Relaxed structures: In3Ga2N4As

A uniaxial stress strained In3Ga2N4As along [0001]. Positive strain is tensile. Indices refer to the conventional cell of the ordered crystal (R3m). The atoms and the rest of the lattice relaxed, so that the only stress is the imposed one.

In3Ga2N4As (R3m), relaxed in r2SCAN:
{"group": "R3m", "cell": {"a": 3.546, "c": 44.077}, "sites": [["As", "3a", 0, 0, 0.0541], ["Ga", "3a", 0, 0, 0.4134], ["Ga", "3a", 0, 0, 0.8033], ["In", "3a", 0, 0, 0.1965], ["In", "3a", 0, 0, 0.595], ["In", "3a", 0, 0, 0.9938], ["N", "3a", 0, 0, 0.2455], ["N", "3a", 0, 0, 0.4572], ["N", "3a", 0, 0, 0.6445], ["N", "3a", 0, 0, 0.8467]]}

In3Ga2N4As (R3m), relaxed in PBEsol:
{"group": "R3m", "cell": {"a": 3.534, "c": 44.08}, "sites": [["As", "3a", 0, 0, 0.0537], ["Ga", "3a", 0, 0, 0.4136], ["Ga", "3a", 0, 0, 0.8033], ["In", "3a", 0, 0, 0.1966], ["In", "3a", 0, 0, 0.595], ["In", "3a", 0, 0, 0.9936], ["N", "3a", 0, 0, 0.2455], ["N", "3a", 0, 0, 0.4573], ["N", "3a", 0, 0, 0.6444], ["N", "3a", 0, 0, 0.8469]]}

In3Ga2N4As (R3m), relaxed in r2SCAN+SOC:
{"group": "R3m", "cell": {"a": 3.546, "c": 44.066}, "sites": [["As", "3a", 0, 0, 0.0541], ["Ga", "3a", 0, 0, 0.4133], ["Ga", "3a", 0, 0, 0.8032], ["In", "3a", 0, 0, 0.1965], ["In", "3a", 0, 0, 0.595], ["In", "3a", 0, 0, 0.9938], ["N", "3a", 0, 0, 0.2455], ["N", "3a", 0, 0, 0.4572], ["N", "3a", 0, 0, 0.6445], ["N", "3a", 0, 0, 0.8468]]}

In3Ga2N4As (R3m), relaxed in HSE06:
{"group": "R3m", "cell": {"a": 3.539, "c": 44.028}, "sites": [["As", "3a", 0, 0, 0.0538], ["Ga", "3a", 0, 0, 0.4134], ["Ga", "3a", 0, 0, 0.8034], ["In", "3a", 0, 0, 0.1966], ["In", "3a", 0, 0, 0.595], ["In", "3a", 0, 0, 0.9937], ["N", "3a", 0, 0, 0.2455], ["N", "3a", 0, 0, 0.4572], ["N", "3a", 0, 0, 0.6444], ["N", "3a", 0, 0, 0.847]]}

In3Ga2N4As (R3m), relaxed in HISS:
{"group": "R3m", "cell": {"a": 3.517, "c": 43.555}, "sites": [["As", "3a", 0, 0, 0.946], ["Ga", "3a", 0, 0, 0.1968], ["Ga", "3a", 0, 0, 0.5871], ["In", "3a", 0, 0, 0.0059], ["In", "3a", 0, 0, 0.4048], ["In", "3a", 0, 0, 0.8035], ["N", "3a", 0, 0, 0.153], ["N", "3a", 0, 0, 0.3555], ["N", "3a", 0, 0, 0.5429], ["N", "3a", 0, 0, 0.7544]]}

In3Ga2N4As (R3m), +0.75% uniaxial strain along [0001], relaxed in r2SCAN:
{"group": "R3m", "cell": {"a": 3.54, "c": 44.408}, "sites": [["As", "3a", 0, 0, 0.0541], ["Ga", "3a", 0, 0, 0.4135], ["Ga", "3a", 0, 0, 0.8033], ["In", "3a", 0, 0, 0.1966], ["In", "3a", 0, 0, 0.5951], ["In", "3a", 0, 0, 0.9939], ["N", "3a", 0, 0, 0.2454], ["N", "3a", 0, 0, 0.4571], ["N", "3a", 0, 0, 0.6444], ["N", "3a", 0, 0, 0.8466]]}

In3Ga2N4As (R3m), +0.75% uniaxial strain along [0001], relaxed in PBEsol:
{"group": "R3m", "cell": {"a": 3.527, "c": 44.41}, "sites": [["As", "3a", 0, 0, 0.9462], ["Ga", "3a", 0, 0, 0.1966], ["Ga", "3a", 0, 0, 0.5863], ["In", "3a", 0, 0, 0.0063], ["In", "3a", 0, 0, 0.4049], ["In", "3a", 0, 0, 0.8033], ["N", "3a", 0, 0, 0.1533], ["N", "3a", 0, 0, 0.3558], ["N", "3a", 0, 0, 0.5428], ["N", "3a", 0, 0, 0.7546]]}

In3Ga2N4As (R3m), +0.75% uniaxial strain along [0001], relaxed in r2SCAN+SOC:
{"group": "R3m", "cell": {"a": 3.539, "c": 44.397}, "sites": [["As", "3a", 0, 0, 0.9459], ["Ga", "3a", 0, 0, 0.1967], ["Ga", "3a", 0, 0, 0.5865], ["In", "3a", 0, 0, 0.0061], ["In", "3a", 0, 0, 0.4049], ["In", "3a", 0, 0, 0.8034], ["N", "3a", 0, 0, 0.1534], ["N", "3a", 0, 0, 0.3556], ["N", "3a", 0, 0, 0.5429], ["N", "3a", 0, 0, 0.7546]]}

In3Ga2N4As (R3m), +0.75% uniaxial strain along [0001], relaxed in HSE06:
{"group": "R3m", "cell": {"a": 3.533, "c": 44.36}, "sites": [["As", "3a", 0, 0, 0.0538], ["Ga", "3a", 0, 0, 0.4136], ["Ga", "3a", 0, 0, 0.8035], ["In", "3a", 0, 0, 0.1967], ["In", "3a", 0, 0, 0.5951], ["In", "3a", 0, 0, 0.9937], ["N", "3a", 0, 0, 0.2454], ["N", "3a", 0, 0, 0.4572], ["N", "3a", 0, 0, 0.6442], ["N", "3a", 0, 0, 0.8468]]}

In3Ga2N4As (R3m), +1.5% uniaxial strain along [0001], relaxed in r2SCAN:
{"group": "R3m", "cell": {"a": 3.534, "c": 44.738}, "sites": [["As", "3a", 0, 0, 0.0541], ["Ga", "3a", 0, 0, 0.4137], ["Ga", "3a", 0, 0, 0.8034], ["In", "3a", 0, 0, 0.1967], ["In", "3a", 0, 0, 0.5952], ["In", "3a", 0, 0, 0.9939], ["N", "3a", 0, 0, 0.2453], ["N", "3a", 0, 0, 0.457], ["N", "3a", 0, 0, 0.6442], ["N", "3a", 0, 0, 0.8465]]}

In3Ga2N4As (R3m), +1.5% uniaxial strain along [0001], relaxed in PBEsol:
{"group": "R3m", "cell": {"a": 3.521, "c": 44.74}, "sites": [["As", "3a", 0, 0, 0.9462], ["Ga", "3a", 0, 0, 0.1965], ["Ga", "3a", 0, 0, 0.5862], ["In", "3a", 0, 0, 0.0062], ["In", "3a", 0, 0, 0.4048], ["In", "3a", 0, 0, 0.8032], ["N", "3a", 0, 0, 0.1534], ["N", "3a", 0, 0, 0.3559], ["N", "3a", 0, 0, 0.5429], ["N", "3a", 0, 0, 0.7547]]}

In3Ga2N4As (R3m), +1.5% uniaxial strain along [0001], relaxed in r2SCAN+SOC:
{"group": "R3m", "cell": {"a": 3.533, "c": 44.727}, "sites": [["As", "3a", 0, 0, 0.0541], ["Ga", "3a", 0, 0, 0.4137], ["Ga", "3a", 0, 0, 0.8034], ["In", "3a", 0, 0, 0.1967], ["In", "3a", 0, 0, 0.5952], ["In", "3a", 0, 0, 0.9939], ["N", "3a", 0, 0, 0.2453], ["N", "3a", 0, 0, 0.457], ["N", "3a", 0, 0, 0.6442], ["N", "3a", 0, 0, 0.8465]]}

In3Ga2N4As (R3m), +1.5% uniaxial strain along [0001], relaxed in HSE06:
{"group": "R3m", "cell": {"a": 3.527, "c": 44.69}, "sites": [["As", "3a", 0, 0, 0.9461], ["Ga", "3a", 0, 0, 0.1964], ["Ga", "3a", 0, 0, 0.5862], ["In", "3a", 0, 0, 0.0063], ["In", "3a", 0, 0, 0.4049], ["In", "3a", 0, 0, 0.8032], ["N", "3a", 0, 0, 0.1533], ["N", "3a", 0, 0, 0.3559], ["N", "3a", 0, 0, 0.5429], ["N", "3a", 0, 0, 0.7547]]}

In3Ga2N4As (R3m), +2.25% uniaxial strain along [0001], relaxed in r2SCAN:
{"group": "R3m", "cell": {"a": 3.528, "c": 45.069}, "sites": [["As", "3a", 0, 0, 0.0542], ["Ga", "3a", 0, 0, 0.4138], ["Ga", "3a", 0, 0, 0.8035], ["In", "3a", 0, 0, 0.1967], ["In", "3a", 0, 0, 0.5952], ["In", "3a", 0, 0, 0.994], ["N", "3a", 0, 0, 0.2451], ["N", "3a", 0, 0, 0.457], ["N", "3a", 0, 0, 0.6441], ["N", "3a", 0, 0, 0.8464]]}

In3Ga2N4As (R3m), +2.25% uniaxial strain along [0001], relaxed in PBEsol:
{"group": "R3m", "cell": {"a": 3.516, "c": 45.071}, "sites": [["As", "3a", 0, 0, 0.9461], ["Ga", "3a", 0, 0, 0.1964], ["Ga", "3a", 0, 0, 0.5861], ["In", "3a", 0, 0, 0.0061], ["In", "3a", 0, 0, 0.4048], ["In", "3a", 0, 0, 0.8031], ["N", "3a", 0, 0, 0.1535], ["N", "3a", 0, 0, 0.356], ["N", "3a", 0, 0, 0.5429], ["N", "3a", 0, 0, 0.7549]]}

In3Ga2N4As (R3m), +2.25% uniaxial strain along [0001], relaxed in r2SCAN+SOC:
{"group": "R3m", "cell": {"a": 3.527, "c": 45.058}, "sites": [["As", "3a", 0, 0, 0.0542], ["Ga", "3a", 0, 0, 0.4138], ["Ga", "3a", 0, 0, 0.8035], ["In", "3a", 0, 0, 0.1967], ["In", "3a", 0, 0, 0.5952], ["In", "3a", 0, 0, 0.994], ["N", "3a", 0, 0, 0.2451], ["N", "3a", 0, 0, 0.457], ["N", "3a", 0, 0, 0.6441], ["N", "3a", 0, 0, 0.8464]]}

In3Ga2N4As (R3m), +2.25% uniaxial strain along [0001], relaxed in HSE06:
{"group": "R3m", "cell": {"a": 3.521, "c": 45.02}, "sites": [["As", "3a", 0, 0, 0.9461], ["Ga", "3a", 0, 0, 0.1963], ["Ga", "3a", 0, 0, 0.5861], ["In", "3a", 0, 0, 0.0063], ["In", "3a", 0, 0, 0.4049], ["In", "3a", 0, 0, 0.8031], ["N", "3a", 0, 0, 0.1534], ["N", "3a", 0, 0, 0.356], ["N", "3a", 0, 0, 0.5429], ["N", "3a", 0, 0, 0.7549]]}

In3Ga2N4As (R3m), +2.25% uniaxial strain along [0001], relaxed in HISS:
{"group": "R3m", "cell": {"a": 3.498, "c": 44.536}, "sites": [["As", "3a", 0, 0, 0.054], ["Ga", "3a", 0, 0, 0.4135], ["Ga", "3a", 0, 0, 0.8035], ["In", "3a", 0, 0, 0.1968], ["In", "3a", 0, 0, 0.5952], ["In", "3a", 0, 0, 0.994], ["N", "3a", 0, 0, 0.2452], ["N", "3a", 0, 0, 0.4569], ["N", "3a", 0, 0, 0.6441], ["N", "3a", 0, 0, 0.8466]]}

In3Ga2N4As (R3m), +2.25% uniaxial strain along [0001], other dimensions held, relaxed in r2SCAN:
{"group": "R3m", "cell": {"a": 3.546, "c": 45.069}, "sites": [["As", "3a", 0, 0, 0.0543], ["Ga", "3a", 0, 0, 0.4138], ["Ga", "3a", 0, 0, 0.8035], ["In", "3a", 0, 0, 0.1967], ["In", "3a", 0, 0, 0.5951], ["In", "3a", 0, 0, 0.9938], ["N", "3a", 0, 0, 0.2452], ["N", "3a", 0, 0, 0.457], ["N", "3a", 0, 0, 0.6441], ["N", "3a", 0, 0, 0.8465]]}

In3Ga2N4As (R3m), +2.25% uniaxial strain along [0001], other dimensions held, relaxed in PBEsol:
{"group": "R3m", "cell": {"a": 3.534, "c": 45.071}, "sites": [["As", "3a", 0, 0, 0.0539], ["Ga", "3a", 0, 0, 0.4139], ["Ga", "3a", 0, 0, 0.8036], ["In", "3a", 0, 0, 0.1968], ["In", "3a", 0, 0, 0.5951], ["In", "3a", 0, 0, 0.9937], ["N", "3a", 0, 0, 0.2452], ["N", "3a", 0, 0, 0.4571], ["N", "3a", 0, 0, 0.644], ["N", "3a", 0, 0, 0.8466]]}

In3Ga2N4As (R3m), +2.25% uniaxial strain along [0001], other dimensions held, relaxed in r2SCAN+SOC:
{"group": "R3m", "cell": {"a": 3.546, "c": 45.058}, "sites": [["As", "3a", 0, 0, 0.0543], ["Ga", "3a", 0, 0, 0.4138], ["Ga", "3a", 0, 0, 0.8035], ["In", "3a", 0, 0, 0.1967], ["In", "3a", 0, 0, 0.5951], ["In", "3a", 0, 0, 0.9938], ["N", "3a", 0, 0, 0.2452], ["N", "3a", 0, 0, 0.457], ["N", "3a", 0, 0, 0.6441], ["N", "3a", 0, 0, 0.8465]]}

In3Ga2N4As (R3m), +2.25% uniaxial strain along [0001], other dimensions held, relaxed in HSE06:
{"group": "R3m", "cell": {"a": 3.539, "c": 45.02}, "sites": [["As", "3a", 0, 0, 0.054], ["Ga", "3a", 0, 0, 0.4139], ["Ga", "3a", 0, 0, 0.8037], ["In", "3a", 0, 0, 0.1968], ["In", "3a", 0, 0, 0.595], ["In", "3a", 0, 0, 0.9936], ["N", "3a", 0, 0, 0.2452], ["N", "3a", 0, 0, 0.4571], ["N", "3a", 0, 0, 0.644], ["N", "3a", 0, 0, 0.8467]]}
